Relaxed structures: SiSe2

Biaxial strain was applied to SiSe2 in the (0001) plane. Positive strain is tensile. The atoms and the rest of the lattice relaxed, so that the only stress is the imposed one.

SiSe2 (P3121), -1% biaxial strain in the (0001) plane, relaxed in PBEsol (GPAW):
{"group": "P3_121", "cell": {"a": 5.909, "c": 7.208}, "sites": [["Se", "6c", 0.0308, 0.6744, 0.397], ["Si", "3a", 0, 0.4517, "2/3"]]}

SiSe2 (P3121), -0.5% biaxial strain in the (0001) plane, relaxed in PBEsol (GPAW):
{"group": "P3_121", "cell": {"a": 5.938, "c": 7.201}, "sites": [["Se", "6c", 0.0332, 0.6752, 0.3969], ["Si", "3a", 0, 0.452, "2/3"]]}

SiSe2 (P3121), +0.5% biaxial strain in the (0001) plane, relaxed in PBEsol (GPAW):
{"group": "P3_121", "cell": {"a": 5.998, "c": 7.187}, "sites": [["Se", "6c", 0.038, 0.6769, 0.3968], ["Si", "3a", 0, 0.4529, "2/3"]]}

SiSe2 (P3121), +1% biaxial strain in the (0001) plane, relaxed in PBEsol (GPAW):
{"group": "P3_121", "cell": {"a": 6.028, "c": 7.179}, "sites": [["Se", "6c", 0.0404, 0.6778, 0.3967], ["Si", "3a", 0, 0.4534, "2/3"]]}

SiSe2 (P3121), +1% biaxial strain in the (0001) plane, other dimensions held, relaxed in PBEsol (GPAW):
{"group": "P3_121", "cell": {"a": 6.028, "c": 7.194}, "sites": [["Se", "6c", 0.0406, 0.6777, 0.3969], ["Si", "3a", 0, 0.4536, "2/3"]]}
